Relaxed structures: ScNiC2

The outermost plane of Ni on both faces of a (100) film of ScNiC2 was replaced by Fe, Co or Cu. The film has 20 atoms in its cell. They relaxed, at the in-plane lattice that an earlier step gave it.

A (100) film of ScNiC2, about 8 Å thick, relaxed in PBEsol:
20
Lattice="3.3295 0 0 0 7.1913 0 0 0 19.6593" pbc="T T F"
Ni 1.665 0.133 6.535
C 0 2.564 6.481
C 0 1.248 6.567
Sc 0 4.752 6.677
C 1.665 4.606 8.147
C 1.665 6.012 8.108
Sc 1.665 2.433 8.158
Ni 0 7.122 8.155
C 0 1.114 9.83
C 0 2.488 9.83
Sc 0 4.686 9.83
Ni 1.665 7.148 9.83
Sc 1.665 2.433 11.502
C 1.665 4.606 11.512
Ni 0 7.122 11.504
C 1.665 6.012 11.551
Sc 0 4.752 12.982
Ni 1.665 0.133 13.124
C 0 1.248 13.092
C 0 2.564 13.178

A (100) film of ScNiC2, about 8 Å thick, relaxed in r2SCAN:
20
Lattice="3.3295 0 0 0 7.1913 0 0 0 19.6593" pbc="T T F"
C 0 2.567 6.424
Ni 1.665 0.099 6.504
C 0 1.266 6.546
Sc 0 4.769 6.632
Sc 1.665 2.431 8.137
C 1.665 4.605 8.129
C 1.665 6.004 8.098
Ni 0 7.142 8.138
C 0 1.116 9.83
C 0 2.484 9.83
Sc 0 4.681 9.83
Ni 1.665 7.129 9.83
Sc 1.665 2.431 11.522
C 1.665 4.605 11.531
Ni 0 7.142 11.521
C 1.665 6.004 11.561
Sc 0 4.769 13.027
C 0 1.266 13.113
Ni 1.665 0.099 13.155
C 0 2.567 13.235

A (100) film of ScNiC2, about 8 Å thick, with Fe for the outermost Ni, spin-polarized, relaxed in PBEsol:
20
Lattice="3.3295 0 0 0 7.1913 0 0 0 19.6959" pbc="T T F"
Fe 1.665 0.132 6.527
C 0 2.525 6.501
C 0 1.188 6.592
Sc 0 4.719 6.659
C 1.665 6.052 8.039
Sc 1.665 2.45 8.186
C 1.665 4.637 8.153
Ni 0 7.141 8.206
C 0 1.123 9.848
C 0 2.502 9.848
Sc 0 4.702 9.848
Ni 1.665 7.163 9.848
Sc 1.665 2.45 11.51
C 1.665 4.637 11.543
Ni 0 7.141 11.49
C 1.665 6.052 11.657
Sc 0 4.719 13.037
C 0 1.188 13.104
Fe 1.665 0.132 13.169
C 0 2.525 13.195

A (100) film of ScNiC2, about 8 Å thick, with Fe for the outermost Ni, spin-polarized, relaxed in r2SCAN (doubtful):
20
Lattice="3.3295 0 0 0 7.1913 0 0 0 19.6959" pbc="T T F"
Fe 1.665 0.082 6.409
C 0 2.586 6.444
C 0 1.278 6.553
Sc 0 4.773 6.625
C 1.665 5.996 8.05
Sc 1.665 2.442 8.164
C 1.665 4.603 8.175
Ni 0 7.15 8.166
C 0 1.087 9.848
C 0 2.464 9.848
Sc 0 4.661 9.848
Ni 1.665 7.144 9.848
Sc 1.665 2.442 11.532
C 1.665 4.603 11.521
Ni 0 7.15 11.53
C 1.665 5.996 11.645
C 0 1.278 13.143
Sc 0 4.773 13.071
Fe 1.665 0.082 13.287
C 0 2.586 13.252

A (100) film of ScNiC2, about 8 Å thick, with Co for the outermost Ni, relaxed in PBEsol:
20
Lattice="3.3295 0 0 0 7.1913 0 0 0 19.6959" pbc="T T F"
Co 1.665 0.139 6.547
C 0 2.502 6.511
C 0 1.167 6.606
Sc 0 4.708 6.663
C 1.665 4.648 8.13
C 1.665 6.07 8.067
Sc 1.665 2.447 8.181
Ni 0 7.136 8.196
C 0 1.143 9.848
C 0 2.517 9.848
Sc 0 4.712 9.848
Ni 1.665 7.167 9.848
Sc 1.665 2.447 11.515
Ni 0 7.136 11.5
C 1.665 4.648 11.566
C 1.665 6.07 11.629
Sc 0 4.708 13.033
Co 1.665 0.139 13.149
C 0 1.167 13.09
C 0 2.502 13.185

A (100) film of ScNiC2, about 8 Å thick, with Co for the outermost Ni, relaxed in r2SCAN:
20
Lattice="3.3295 0 0 0 7.1913 0 0 0 19.6959" pbc="T T F"
Co 1.665 0.124 6.515
C 0 2.491 6.467
C 0 1.168 6.592
Sc 0 4.709 6.616
C 1.665 4.65 8.103
C 1.665 6.068 8.053
Sc 1.665 2.45 8.162
Ni 0 7.144 8.184
C 0 1.157 9.848
C 0 2.523 9.848
Sc 0 4.719 9.848
Ni 1.665 7.168 9.848
Sc 1.665 2.45 11.534
Ni 0 7.144 11.512
C 1.665 4.65 11.593
C 1.665 6.068 11.643
C 0 1.168 13.104
Sc 0 4.709 13.08
Co 1.665 0.124 13.181
C 0 2.491 13.229

A (100) film of ScNiC2, about 8 Å thick, with Cu for the outermost Ni, spin-polarized, relaxed in PBEsol:
20
Lattice="3.3295 0 0 0 7.1913 0 0 0 19.6959" pbc="T T F"
Cu 1.665 0.112 6.439
C 0 2.6 6.471
C 0 1.313 6.674
Sc 0 4.779 6.682
Ni 0 7.153 8.136
Sc 1.665 2.42 8.189
C 1.665 4.575 8.184
C 1.665 5.969 8.172
C 0 1.092 9.848
C 0 2.468 9.848
Sc 0 4.663 9.848
Ni 1.665 7.116 9.848
Sc 1.665 2.42 11.507
C 1.665 4.575 11.511
C 1.665 5.969 11.524
Ni 0 7.153 11.559
C 0 1.313 13.022
Sc 0 4.779 13.014
C 0 2.6 13.225
Cu 1.665 0.112 13.257

A (100) film of ScNiC2, about 8 Å thick, with Cu for the outermost Ni, spin-polarized, relaxed in r2SCAN (doubtful):
20
Lattice="3.3295 0 0 0 7.1913 0 0 0 19.6959" pbc="T T F"
Cu 1.665 0.053 6.33
C 0 2.578 6.401
Sc 0 4.81 6.594
C 0 1.325 6.696
Ni 0 7.167 8.086
Sc 1.665 2.413 8.188
C 1.665 4.58 8.151
C 1.665 5.957 8.218
C 0 1.119 9.848
C 0 2.492 9.848
Sc 0 4.683 9.848
Ni 1.665 7.115 9.848
Sc 1.665 2.413 11.507
C 1.665 4.58 11.545
C 1.665 5.957 11.478
Ni 0 7.167 11.61
C 0 1.325 13
Sc 0 4.81 13.101
C 0 2.578 13.295
Cu 1.665 0.053 13.366
